Relaxed structures from a DFT study of Ru on Zr's site in ZrO2 (Pca21)

They can include metastable forms and reference structures, such as a clean host or a free molecule. Learned potentials proposed many of the starting structures, and made any amorphous part.

A periodic cell (O64RuZr31, charge +3, net moment 1 μB), relaxed in HSE06:
96
Lattice="10.5722 0 0 5.2861 -10.1442 0 5.2861 0 -10.1948" pbc="T T T"
Zr 16.036 -8.936 -10.149
Zr 13.444 -6.195 -10.142
Zr 18.537 -6.236 -10.099
Zr 8.176 -1.286 -10.11
Ru 10.981 -8.889 -10.05
O 20.245 -9.946 -9.184
O 14.794 -10.012 -8.889
O 12.01 -5.26 -8.873
O 17.283 -5.203 -8.881
O 9.359 -4.881 -8.9
O 14.65 -4.879 -8.906
O 6.874 -0.076 -8.928
O 12.164 -0.088 -8.871
O 11.318 -7.983 -8.469
O 11.355 -2.829 -8.472
O 16.623 -7.847 -8.411
O 8.699 -7.261 -8.386
O 13.969 -7.28 -8.394
O 6.077 -2.804 -8.435
O 8.721 -2.203 -8.351
O 13.993 -2.152 -8.398
Zr 5.173 -1.185 -7.661
Zr 13.193 -8.961 -7.582
Zr 18.32 -8.851 -7.557
Zr 10.389 -6.165 -7.576
Zr 15.691 -6.226 -7.59
Zr 7.774 -3.855 -7.608
Zr 13.063 -3.832 -7.624
Zr 10.512 -1.202 -7.59
O 9.163 -9.949 -6.466
O 14.468 -9.97 -6.352
O 9.147 -4.897 -6.365
O 14.403 -4.886 -6.355
O 6.534 -0.159 -6.393
O 6.49 -5.214 -6.348
O 11.769 -5.193 -6.33
O 11.79 -0.127 -6.294
O 12.47 -7.897 -5.906
O 9.829 -7.286 -5.874
O 7.199 -2.851 -5.853
O 12.476 -2.801 -5.884
O 4.57 -2.169 -5.878
O 9.86 -2.208 -5.851
O 7.182 -7.904 -5.801
O 15.124 -7.281 -5.828
Zr 10.747 -8.96 -5.12
Zr 8.105 -6.241 -5.079
Zr 13.359 -6.249 -5.078
Zr 5.436 -3.831 -5.098
Zr 8.095 -1.181 -5.108
Zr 13.382 -1.159 -5.099
Zr 16.004 -8.941 -5.027
Zr 10.745 -3.844 -5.036
O 14.634 -9.982 -3.848
O 9.347 -9.949 -3.846
O 6.706 -5.248 -3.814
O 12.033 -5.24 -3.782
O 9.372 -4.929 -3.818
O 14.65 -4.871 -3.83
O 6.697 -0.198 -3.831
O 12.005 -0.193 -3.706
O 8.681 -2.273 -3.367
O 3.372 -2.233 -3.352
O 11.287 -7.919 -3.349
O 8.636 -7.284 -3.283
O 13.985 -7.3 -3.287
O 6.016 -2.875 -3.291
O 11.307 -2.881 -3.262
O 6.022 -7.934 -3.215
Zr 5.143 -6.199 -2.671
Zr 7.798 -8.955 -2.56
Zr 13.011 -8.976 -2.569
Zr 7.777 -3.896 -2.56
Zr 5.089 -1.205 -2.557
Zr 10.421 -6.266 -2.542
Zr 13.058 -3.879 -2.524
Zr 10.302 -1.208 -2.534
O 8.859 -0.073 -1.443
O 8.996 -10.064 -1.263
O 3.859 -5.136 -1.251
O 9.137 -4.9 -1.265
O 6.489 -5.397 -1.235
O 11.752 -5.233 -1.234
O 6.337 -0.16 -1.234
O 0.951 -0.004 -1.095
O 12.543 -7.914 -0.763
O 9.816 -7.319 -0.775
O 7.193 -2.929 -0.783
O 1.912 -2.838 -0.766
O 4.536 -2.33 -0.797
O 9.822 -2.244 -0.768
O 7.235 -8.042 -0.564
O 4.638 -7.757 -0.543
Zr 5.467 -3.947 0
Zr 10.724 -3.858 -0.005
Zr 8.033 -1.24 -0.025

A periodic cell (O64RuZr31, charge +2, net moment 2 μB), relaxed in HSE06:
96
Lattice="10.5722 0 0 5.2861 -10.1442 0 5.2861 0 -10.1948" pbc="T T T"
Zr 16.031 -8.96 -10.178
Zr 13.381 -6.258 -10.17
Zr 10.749 -3.905 -10.182
Zr 15.998 -3.874 -10.19
Zr 8.137 -1.234 -10.155
Ru 10.815 -8.977 -10.138
Zr 18.581 -6.255 -10.116
O 20.042 -9.894 -9.008
O 6.721 -0.142 -8.955
O 14.698 -9.989 -8.905
O 12.001 -5.262 -8.893
O 17.283 -5.222 -8.903
O 9.363 -4.889 -8.906
O 14.639 -4.901 -8.91
O 12.066 -0.139 -8.891
O 11.262 -8 -8.568
O 16.582 -7.9 -8.414
O 13.919 -7.288 -8.389
O 11.301 -2.859 -8.404
O 6.017 -2.848 -8.398
O 8.658 -2.188 -8.37
O 13.945 -2.155 -8.398
O 8.638 -7.235 -8.344
Zr 5.132 -1.181 -7.651
Zr 13.101 -8.982 -7.639
Zr 18.331 -8.911 -7.606
Zr 15.679 -6.251 -7.617
Zr 10.39 -6.22 -7.621
Zr 7.761 -3.868 -7.621
Zr 13.049 -3.859 -7.634
Zr 10.45 -1.189 -7.607
O 9.131 -9.972 -6.404
O 14.419 -9.967 -6.361
O 6.479 -5.23 -6.362
O 11.766 -5.219 -6.355
O 9.141 -4.906 -6.374
O 14.396 -4.901 -6.358
O 6.501 -0.166 -6.391
O 11.771 -0.151 -6.32
O 12.455 -7.9 -5.936
O 9.841 -7.29 -5.87
O 12.49 -2.839 -5.857
O 4.567 -2.192 -5.855
O 7.192 -7.922 -5.831
O 15.12 -7.283 -5.833
O 7.211 -2.865 -5.834
O 9.853 -2.202 -5.831
Zr 10.737 -8.961 -5.103
Zr 16.014 -8.942 -5.059
Zr 8.095 -6.252 -5.096
Zr 13.362 -6.262 -5.092
Zr 5.441 -3.859 -5.094
Zr 10.745 -3.868 -5.071
Zr 8.091 -1.186 -5.093
Zr 13.381 -1.179 -5.082
O 9.371 -9.966 -3.827
O 14.65 -9.981 -3.815
O 6.717 -5.251 -3.811
O 12.03 -5.241 -3.801
O 9.37 -4.905 -3.817
O 14.665 -4.896 -3.817
O 6.725 -0.167 -3.83
O 12.023 -0.185 -3.73
O 6.025 -7.927 -3.281
O 11.318 -7.916 -3.329
O 8.652 -7.281 -3.298
O 13.974 -7.293 -3.277
O 6.022 -2.868 -3.29
O 11.31 -2.872 -3.279
O 3.382 -2.231 -3.312
O 8.662 -2.206 -3.283
Zr 13.05 -8.954 -2.552
Zr 5.157 -6.228 -2.615
Zr 5.118 -1.196 -2.554
Zr 7.783 -8.93 -2.531
Zr 10.412 -6.257 -2.541
Zr 7.772 -3.883 -2.535
Zr 13.062 -3.895 -2.526
Zr 10.381 -1.2 -2.543
O 9.099 -10.026 -1.269
O 14.451 -9.954 -1.263
O 6.481 -5.295 -1.254
O 3.844 -5.069 -1.252
O 9.122 -4.913 -1.26
O 6.491 -0.173 -1.265
O 11.748 -5.232 -1.247
O 1.097 -0.063 -1.156
O 12.504 -7.915 -0.757
O 9.805 -7.325 -0.771
O 1.912 -2.843 -0.76
O 4.553 -2.269 -0.768
O 9.839 -2.207 -0.756
O 7.16 -7.998 -0.686
O 7.214 -2.882 -0.736
O 4.634 -7.562 -0.585
Zr 8.095 -1.183 -0.007

A periodic cell (O64RuZr31, charge +1, net moment 3 μB), relaxed in HSE06:
96
Lattice="10.5722 0 0 5.2861 -10.1442 0 5.2861 0 -10.1948" pbc="T T T"
Zr 16.012 -8.946 -10.178
Zr 13.404 -6.21 -10.156
Zr 10.745 -3.909 -10.192
Zr 8.11 -1.227 -10.168
Zr 18.632 -6.295 -10.133
Ru 10.977 -8.87 -10.006
O 20.094 -9.896 -9.076
O 14.705 -9.98 -8.91
O 12.016 -5.234 -8.882
O 17.306 -5.233 -8.906
O 9.371 -4.871 -8.894
O 14.658 -4.881 -8.905
O 6.782 -0.076 -8.936
O 12.072 -0.132 -8.908
O 11.272 -7.917 -8.392
O 16.59 -7.902 -8.395
O 13.939 -7.261 -8.369
O 6.038 -2.821 -8.421
O 11.319 -2.841 -8.428
O 8.66 -2.185 -8.384
O 13.954 -2.152 -8.374
O 8.649 -7.232 -8.342
Zr 5.136 -1.161 -7.679
Zr 13.134 -8.94 -7.59
Zr 18.348 -8.915 -7.637
Zr 10.386 -6.178 -7.591
Zr 15.7 -6.243 -7.615
Zr 7.762 -3.866 -7.629
Zr 13.058 -3.846 -7.618
Zr 10.451 -1.187 -7.635
O 9.148 -9.958 -6.427
O 14.444 -9.97 -6.373
O 6.479 -5.229 -6.355
O 9.12 -4.896 -6.354
O 6.511 -0.159 -6.395
O 11.789 -0.159 -6.353
O 11.765 -5.209 -6.339
O 14.407 -4.891 -6.348
O 12.494 -7.921 -5.851
O 4.571 -2.186 -5.864
O 9.856 -2.21 -5.868
O 7.208 -7.933 -5.839
O 9.851 -7.269 -5.83
O 15.134 -7.286 -5.837
O 7.199 -2.863 -5.846
O 12.487 -2.839 -5.848
Zr 10.736 -8.959 -5.106
Zr 16.025 -8.962 -5.08
Zr 8.088 -6.268 -5.073
Zr 13.38 -6.252 -5.068
Zr 5.436 -3.861 -5.086
Zr 8.096 -1.194 -5.103
Zr 13.387 -1.174 -5.106
Zr 10.732 -3.853 -5.045
O 14.651 -9.979 -3.858
O 9.351 -9.965 -3.837
O 6.713 -5.257 -3.804
O 12.026 -5.247 -3.798
O 9.371 -4.931 -3.811
O 14.667 -4.911 -3.8
O 6.709 -0.194 -3.832
O 12.012 -0.193 -3.784
O 8.665 -2.263 -3.359
O 6.016 -7.939 -3.29
O 11.272 -7.939 -3.313
O 8.619 -7.29 -3.257
O 13.955 -7.292 -3.266
O 6.005 -2.875 -3.288
O 11.295 -2.882 -3.266
O 3.364 -2.235 -3.328
Zr 13.027 -8.979 -2.556
Zr 5.14 -6.275 -2.564
Zr 7.768 -3.893 -2.554
Zr 5.094 -1.2 -2.558
Zr 7.737 -8.974 -2.537
Zr 10.408 -6.274 -2.537
Zr 13.055 -3.898 -2.531
Zr 10.354 -1.175 -2.521
O 8.905 -0.043 -1.43
O 9.043 -10.027 -1.274
O 11.764 -5.249 -1.254
O 9.131 -4.899 -1.261
O 6.368 -0.161 -1.259
O 6.493 -5.309 -1.243
O 3.852 -5.044 -1.242
O 1.024 -0.039 -1.22
O 7.194 -2.887 -0.768
O 1.918 -2.849 -0.766
O 4.535 -2.27 -0.77
O 9.837 -2.244 -0.75
O 12.506 -7.938 -0.745
O 9.823 -7.291 -0.744
O 7.224 -7.987 -0.611
O 4.668 -7.54 -0.636
Zr 10.735 -3.878 -0.009
Zr 8.066 -1.203 -0.019

A periodic cell (O64RuZr31, net moment 2 μB), relaxed in HSE06:
96
Lattice="10.5722 0 0 5.2861 -10.1442 0 5.2861 0 -10.1948" pbc="T T T"
Zr 16.009 -8.952 -10.191
Zr 13.395 -6.223 -10.17
Zr 10.741 -3.898 -10.193
Zr 18.666 -6.306 -10.148
Ru 10.958 -8.849 -10.028
O 20.004 -9.909 -9.023
O 14.665 -9.967 -8.925
O 12.02 -5.232 -8.892
O 17.31 -5.239 -8.911
O 9.375 -4.875 -8.9
O 14.663 -4.882 -8.905
O 12.029 -0.156 -8.922
O 6.737 -0.077 -8.945
O 16.584 -7.922 -8.39
O 13.942 -7.255 -8.364
O 11.305 -2.85 -8.412
O 6.025 -2.827 -8.411
O 8.639 -2.177 -8.39
O 13.938 -2.164 -8.368
O 11.274 -7.925 -8.29
O 8.636 -7.232 -8.331
Zr 18.357 -8.944 -7.666
Zr 10.424 -1.179 -7.654
Zr 5.116 -1.144 -7.693
Zr 13.095 -8.928 -7.605
Zr 15.706 -6.25 -7.626
Zr 10.394 -6.211 -7.601
Zr 7.764 -3.869 -7.636
Zr 13.057 -3.858 -7.622
O 9.149 -9.958 -6.407
O 14.441 -9.966 -6.383
O 6.482 -5.232 -6.36
O 9.121 -4.893 -6.352
O 14.414 -4.892 -6.352
O 6.508 -0.17 -6.394
O 11.794 -0.173 -6.375
O 11.772 -5.222 -6.344
O 4.572 -2.19 -5.856
O 9.858 -2.207 -5.872
O 7.222 -7.943 -5.84
O 12.512 -7.938 -5.812
O 9.861 -7.26 -5.798
O 15.147 -7.276 -5.829
O 7.206 -2.869 -5.839
O 12.492 -2.855 -5.835
Zr 10.74 -8.961 -5.101
Zr 16.035 -8.966 -5.102
Zr 8.089 -6.27 -5.075
Zr 13.391 -6.252 -5.069
Zr 5.443 -3.866 -5.088
Zr 10.729 -3.86 -5.056
Zr 8.101 -1.19 -5.106
Zr 13.388 -1.18 -5.107
O 14.657 -9.975 -3.863
O 9.356 -9.971 -3.836
O 6.718 -5.255 -3.804
O 12.022 -5.248 -3.805
O 9.373 -4.925 -3.811
O 14.668 -4.913 -3.8
O 6.714 -0.193 -3.834
O 12.009 -0.188 -3.81
O 8.662 -2.256 -3.356
O 6.009 -7.943 -3.298
O 11.269 -7.948 -3.292
O 13.944 -7.283 -3.257
O 6 -2.875 -3.284
O 11.29 -2.882 -3.267
O 3.359 -2.226 -3.314
O 8.618 -7.282 -3.249
Zr 13.036 -8.981 -2.552
Zr 7.769 -3.885 -2.552
Zr 5.101 -1.194 -2.555
Zr 7.729 -8.975 -2.531
Zr 5.137 -6.287 -2.54
Zr 10.405 -6.274 -2.537
Zr 13.051 -3.898 -2.532
Zr 10.372 -1.167 -2.516
O 8.936 -0.028 -1.426
O 9.079 -10.005 -1.281
O 11.773 -5.254 -1.261
O 9.13 -4.899 -1.265
O 6.39 -0.164 -1.268
O 6.492 -5.287 -1.249
O 3.852 -5.006 -1.249
O 1.111 -0.111 -1.248
O 1.926 -2.865 -0.754
O 7.196 -2.88 -0.761
O 4.536 -2.248 -0.76
O 12.506 -7.95 -0.733
O 9.844 -7.276 -0.731
O 9.845 -2.244 -0.74
O 7.248 -7.969 -0.645
O 4.644 -7.459 -0.645
Zr 10.741 -3.887 -0.005
Zr 2.797 -1.194 -0.004
Zr 8.08 -1.184 -0.019

A periodic cell (O64RuZr31, charge -1, net moment 1 μB), relaxed in HSE06:
96
Lattice="10.5722 0 0 5.2861 -10.1442 0 5.2861 0 -10.1948" pbc="T T T"
Zr 18.712 -6.313 -10.18
Zr 13.371 -6.245 -10.187
Zr 10.735 -3.88 -10.191
Ru 10.949 -8.891 -10
O 19.962 -9.937 -8.979
O 14.645 -9.967 -8.929
O 17.306 -5.252 -8.915
O 12.015 -5.237 -8.904
O 9.373 -4.878 -8.901
O 14.658 -4.888 -8.906
O 6.718 -0.164 -8.896
O 12.007 -0.17 -8.927
O 16.581 -7.941 -8.383
O 13.941 -7.272 -8.387
O 6.007 -2.861 -8.389
O 11.297 -2.859 -8.391
O 8.636 -2.192 -8.386
O 13.936 -2.183 -8.362
O 11.294 -7.919 -8.289
O 8.641 -7.243 -8.341
Zr 18.362 -8.962 -7.674
Zr 5.117 -1.152 -7.68
Zr 10.406 -1.183 -7.659
Zr 13.065 -8.943 -7.627
Zr 15.705 -6.256 -7.643
Zr 10.4 -6.221 -7.616
Zr 7.757 -3.882 -7.641
Zr 13.055 -3.875 -7.63
O 9.145 -9.966 -6.39
O 14.431 -9.973 -6.386
O 6.48 -5.245 -6.362
O 11.773 -5.227 -6.351
O 9.12 -4.897 -6.354
O 14.416 -4.898 -6.355
O 6.501 -0.174 -6.367
O 11.791 -0.18 -6.383
O 9.863 -2.205 -5.862
O 7.228 -7.948 -5.846
O 12.516 -7.944 -5.813
O 9.865 -7.261 -5.805
O 15.145 -7.283 -5.848
O 7.211 -2.872 -5.834
O 12.5 -2.865 -5.826
O 4.573 -2.201 -5.834
Zr 10.741 -8.955 -5.096
Zr 16.035 -8.966 -5.114
Zr 8.088 -6.268 -5.075
Zr 13.397 -6.26 -5.071
Zr 5.45 -3.884 -5.077
Zr 10.731 -3.867 -5.064
Zr 8.103 -1.194 -5.1
Zr 13.391 -1.183 -5.101
O 14.663 -9.971 -3.857
O 9.366 -9.974 -3.833
O 6.741 -5.239 -3.81
O 12.025 -5.246 -3.815
O 9.383 -4.916 -3.812
O 14.672 -4.92 -3.796
O 6.726 -0.186 -3.823
O 12.009 -0.181 -3.823
O 6.006 -7.935 -3.329
O 11.273 -7.947 -3.289
O 8.634 -7.281 -3.265
O 13.931 -7.285 -3.274
O 5.999 -2.863 -3.282
O 11.291 -2.876 -3.269
O 3.357 -2.215 -3.294
O 8.659 -2.239 -3.337
Zr 7.768 -3.882 -2.551
Zr 5.108 -1.183 -2.551
Zr 7.72 -8.958 -2.525
Zr 13.047 -8.975 -2.547
Zr 5.127 -6.32 -2.48
Zr 10.409 -6.267 -2.545
Zr 13.053 -3.899 -2.536
Zr 10.393 -1.162 -2.517
O 14.266 -10.137 -1.4
O 9.1 -9.977 -1.28
O 11.779 -5.255 -1.273
O 6.49 -5.23 -1.261
O 3.849 -4.928 -1.252
O 9.129 -4.902 -1.268
O 1.176 -0.155 -1.261
O 6.416 -0.159 -1.27
O 7.198 -2.86 -0.753
O 12.495 -7.96 -0.73
O 7.224 -7.906 -0.741
O 4.595 -7.332 -0.701
O 9.857 -7.265 -0.733
O 1.929 -2.871 -0.739
O 4.547 -2.213 -0.744
O 9.854 -2.24 -0.734
Zr 10.717 -8.95 0
Zr 10.746 -3.899 0.001
Zr 2.781 -1.171 -0.008
Zr 8.094 -1.177 -0.006

A periodic cell (O64RuZr31, charge -2), relaxed in HSE06:
96
Lattice="10.5722 0 0 5.2861 -10.1442 0 5.2861 0 -10.1948" pbc="T T T"
Zr 18.735 -6.318 -10.188
Ru 11.076 -8.881 -9.909
O 14.642 -9.972 -8.959
O 19.96 -9.959 -8.963
O 12 -5.259 -8.901
O 17.298 -5.262 -8.921
O 9.363 -4.872 -8.913
O 14.652 -4.887 -8.907
O 6.74 -0.258 -8.857
O 12.006 -0.175 -8.94
O 16.566 -7.956 -8.374
O 13.919 -7.265 -8.389
O 5.994 -2.886 -8.381
O 11.297 -2.868 -8.393
O 8.645 -2.208 -8.397
O 13.934 -2.201 -8.361
O 8.621 -7.23 -8.328
O 11.226 -7.955 -8.052
Zr 18.374 -8.969 -7.693
Zr 13.014 -8.939 -7.654
Zr 15.702 -6.261 -7.652
Zr 7.749 -3.884 -7.657
Zr 5.112 -1.154 -7.686
Zr 10.393 -1.18 -7.679
Zr 10.381 -6.214 -7.599
Zr 13.05 -3.885 -7.635
O 9.145 -9.959 -6.391
O 14.428 -9.973 -6.413
O 6.474 -5.25 -6.364
O 9.111 -4.888 -6.352
O 14.415 -4.898 -6.36
O 6.494 -0.184 -6.354
O 11.793 -0.185 -6.406
O 11.773 -5.229 -6.345
O 9.863 -2.2 -5.871
O 7.237 -7.957 -5.849
O 15.152 -7.273 -5.849
O 7.209 -2.871 -5.843
O 12.5 -2.868 -5.828
O 4.57 -2.202 -5.829
O 12.547 -7.97 -5.738
O 9.863 -7.231 -5.744
Zr 16.034 -8.969 -5.141
Zr 10.747 -8.944 -5.107
Zr 8.078 -6.272 -5.073
Zr 13.403 -6.261 -5.064
Zr 5.447 -3.887 -5.08
Zr 10.729 -3.86 -5.067
Zr 8.098 -1.183 -5.117
Zr 13.391 -1.181 -5.113
O 14.661 -9.961 -3.877
O 11.998 -0.179 -3.858
O 9.363 -9.969 -3.845
O 6.752 -5.22 -3.815
O 12.022 -5.245 -3.815
O 9.384 -4.906 -3.812
O 14.671 -4.916 -3.8
O 6.72 -0.191 -3.822
O 8.655 -2.239 -3.359
O 11.262 -7.955 -3.267
O 6.003 -7.933 -3.346
O 8.628 -7.266 -3.254
O 13.926 -7.274 -3.25
O 5.994 -2.86 -3.286
O 11.285 -2.871 -3.277
O 3.347 -2.203 -3.296
Zr 13.041 -8.981 -2.551
Zr 7.77 -3.87 -2.551
Zr 5.108 -1.173 -2.559
Zr 7.713 -8.965 -2.541
Zr 5.126 -6.333 -2.457
Zr 10.408 -6.265 -2.545
Zr 13.052 -3.891 -2.537
Zr 10.396 -1.146 -2.515
O 8.945 -0.031 -1.436
O 9.109 -9.961 -1.297
O 11.784 -5.253 -1.283
O 6.494 -5.217 -1.262
O 3.848 -4.895 -1.259
O 9.131 -4.895 -1.273
O 1.208 -0.194 -1.307
O 6.402 -0.154 -1.276
O 7.287 -7.896 -0.778
O 7.201 -2.854 -0.751
O 4.551 -2.202 -0.752
O 12.52 -7.972 -0.72
O 4.621 -7.26 -0.692
O 9.891 -7.24 -0.716
O 1.931 -2.879 -0.735
O 9.86 -2.244 -0.735
Zr 10.719 -8.944 -0.007
Zr 8.083 -6.246 -0.004
Zr 5.441 -3.871 -0.005
Zr 10.749 -3.905 -0.001
Zr 2.773 -1.153 -0.033
Zr 8.103 -1.174 -0.006

A periodic cell (O64RuZr31, charge -3, net moment 1 μB), relaxed in HSE06:
96
Lattice="10.5722 0 0 5.2861 -10.1442 0 5.2861 0 -10.1948" pbc="T T T"
Zr 10.728 -3.878 -10.19
Zr 16.031 -3.926 -10.188
Zr 13.301 -6.352 -10.15
Ru 11.089 -8.546 -9.783
O 14.648 -9.98 -8.973
O 11.984 -0.204 -8.966
O 19.876 -9.949 -8.936
O 11.998 -5.259 -8.869
O 17.295 -5.268 -8.907
O 9.359 -4.879 -8.928
O 14.657 -4.912 -8.897
O 6.729 -0.159 -8.926
O 16.559 -7.976 -8.367
O 6.013 -2.866 -8.383
O 11.305 -2.887 -8.379
O 8.646 -2.206 -8.38
O 13.954 -2.217 -8.377
O 13.879 -7.255 -8.3
O 8.619 -7.225 -8.295
Zr 18.371 -8.996 -7.71
Zr 7.774 -3.896 -7.66
Zr 10.406 -1.194 -7.696
Zr 5.131 -1.117 -7.726
Zr 13.027 -8.982 -7.622
O 11.124 -8.183 -7.563
Zr 10.407 -6.302 -7.592
Zr 15.71 -6.271 -7.642
Zr 13.078 -3.903 -7.64
O 9.178 -9.975 -6.397
O 14.476 -10 -6.42
O 6.499 -5.27 -6.361
O 9.157 -4.914 -6.378
O 14.446 -4.904 -6.355
O 6.57 -0.297 -6.36
O 11.829 -0.211 -6.444
O 11.819 -5.297 -6.333
O 4.6 -2.22 -5.85
O 9.894 -2.23 -5.861
O 7.267 -7.981 -5.844
O 15.19 -7.271 -5.829
O 7.257 -2.933 -5.812
O 12.525 -2.906 -5.828
O 12.663 -8.058 -5.585
O 9.886 -7.178 -5.631
Zr 16.058 -8.992 -5.162
Zr 10.798 -8.936 -5.185
Zr 8.094 -6.285 -5.064
Zr 5.47 -3.893 -5.083
Zr 10.756 -3.91 -5.078
Zr 8.13 -1.217 -5.112
Zr 13.427 -1.205 -5.139
Zr 13.435 -6.27 -5.043
O 9.392 -9.986 -3.881
O 14.675 -9.979 -3.888
O 12.009 -0.192 -3.928
O 12.038 -5.262 -3.802
O 6.761 -5.247 -3.788
O 9.39 -4.908 -3.808
O 14.697 -4.936 -3.806
O 6.731 -0.209 -3.838
O 6.002 -7.968 -3.366
O 6.007 -2.874 -3.284
O 11.295 -2.894 -3.277
O 8.661 -2.25 -3.33
O 3.371 -2.219 -3.313
O 11.263 -7.984 -3.229
O 8.632 -7.278 -3.245
O 13.95 -7.264 -3.193
Zr 7.738 -9.023 -2.597
Zr 13.06 -8.994 -2.577
Zr 5.138 -1.172 -2.581
Zr 5.165 -6.336 -2.469
Zr 10.385 -6.299 -2.53
Zr 7.791 -3.892 -2.52
Zr 13.056 -3.89 -2.53
Zr 10.426 -1.162 -2.524
O 1.405 -0.397 -1.433
O 9.018 -0.002 -1.433
O 9.186 -9.939 -1.313
O 11.781 -5.287 -1.27
O 3.852 -4.881 -1.279
O 9.119 -4.927 -1.257
O 6.468 -0.18 -1.299
O 6.489 -5.217 -1.238
O 7.239 -7.904 -0.926
O 4.568 -2.197 -0.755
O 12.54 -7.985 -0.704
O 9.863 -7.267 -0.668
O 4.633 -7.172 -0.654
O 1.961 -2.947 -0.693
O 7.216 -2.861 -0.735
O 9.882 -2.248 -0.736
Zr 2.787 -1.152 -0.059
Zr 10.745 -8.975 -0.03
Zr 13.442 -6.288 0.001
Zr 8.13 -1.162 -0.024

A periodic cell (O64RuZr31, charge -4), relaxed in HSE06:
96
Lattice="10.5722 0 0 5.2861 -10.1442 0 5.2861 0 -10.1948" pbc="T T T"
Zr 18.675 -6.253 -10.178
Zr 13.371 -6.239 -10.187
Zr 16.034 -3.868 -10.172
Zr 8.098 -1.173 -10.172
Zr 13.384 -1.193 -10.166
O 14.651 -9.989 -8.957
O 11.943 -0.219 -8.967
O 19.825 -10.049 -8.91
O 11.98 -5.278 -8.898
O 17.272 -5.264 -8.883
O 9.339 -4.88 -8.903
O 14.642 -4.906 -8.908
O 6.788 -0.281 -8.813
O 16.555 -7.966 -8.425
O 13.902 -7.287 -8.401
O 8.621 -7.25 -8.362
O 5.983 -2.882 -8.365
O 11.283 -2.896 -8.38
O 13.933 -2.269 -8.386
O 8.665 -2.249 -8.343
O 11.263 -7.967 -7.877
Zr 18.373 -9.005 -7.761
Zr 12.979 -8.962 -7.652
Zr 15.682 -6.281 -7.663
Zr 10.387 -1.204 -7.68
Zr 5.129 -1.112 -7.713
Zr 10.342 -6.281 -7.56
Zr 7.743 -3.909 -7.603
Zr 13.032 -3.905 -7.632
O 14.426 -9.995 -6.431
O 9.156 -9.948 -6.391
O 14.393 -4.905 -6.371
O 11.811 -0.209 -6.438
O 6.417 -5.25 -6.339
O 11.75 -5.249 -6.323
O 9.065 -4.923 -6.319
O 6.492 -0.196 -6.327
O 17.816 -7.959 -6.016
O 15.116 -7.295 -5.915
O 7.213 -2.855 -5.827
O 12.506 -2.873 -5.824
O 4.566 -2.196 -5.839
O 9.869 -2.206 -5.836
O 9.823 -7.226 -5.672
O 12.584 -8.004 -5.629
Zr 16.069 -8.958 -5.209
Zr 10.752 -8.932 -5.108
Zr 13.403 -6.248 -5.069
Zr 5.44 -3.87 -5.059
Zr 8.097 -1.162 -5.112
Zr 13.41 -1.173 -5.116
Zr 7.978 -6.375 -4.968
Zr 10.723 -3.871 -5.041
O 9.39 -9.994 -3.871
O 14.652 -9.905 -3.907
O 11.975 -0.12 -3.899
O 6.251 -7.629 -3.759
O 12.029 -5.244 -3.791
O 6.803 -5.085 -3.822
O 9.401 -4.891 -3.777
O 14.673 -4.906 -3.818
O 6.739 -0.17 -3.813
O 13.954 -7.239 -3.267
O 6 -2.811 -3.268
O 11.31 -2.85 -3.27
O 3.352 -2.196 -3.293
O 8.663 -2.182 -3.325
O 11.278 -7.956 -3.227
O 8.669 -7.259 -3.19
Zr 13.079 -8.942 -2.568
Zr 5.112 -1.137 -2.556
Zr 7.607 -8.933 -2.48
Zr 10.41 -6.261 -2.529
Zr 13.059 -3.87 -2.528
Zr 7.793 -3.831 -2.533
Zr 10.407 -1.07 -2.524
Zr 5.148 -6.435 -2.434
O 14.29 -10.069 -1.343
O 9.159 -9.909 -1.289
O 11.783 -5.255 -1.253
O 6.5 -5.234 -1.272
O 3.862 -4.865 -1.264
O 9.141 -4.873 -1.256
O 1.403 -0.433 -1.317
O 6.469 -0.171 -1.29
Ru 5.458 -8.916 -1.015
O 12.516 -7.955 -0.728
O 7.209 -7.864 -0.739
O 4.518 -7.173 -0.67
O 9.874 -7.23 -0.694
O 1.97 -2.95 -0.661
O 7.201 -2.882 -0.715
O 4.576 -2.191 -0.73
O 9.864 -2.212 -0.735
Zr 10.72 -8.961 -0.041
Zr 5.428 -3.904 -0.009
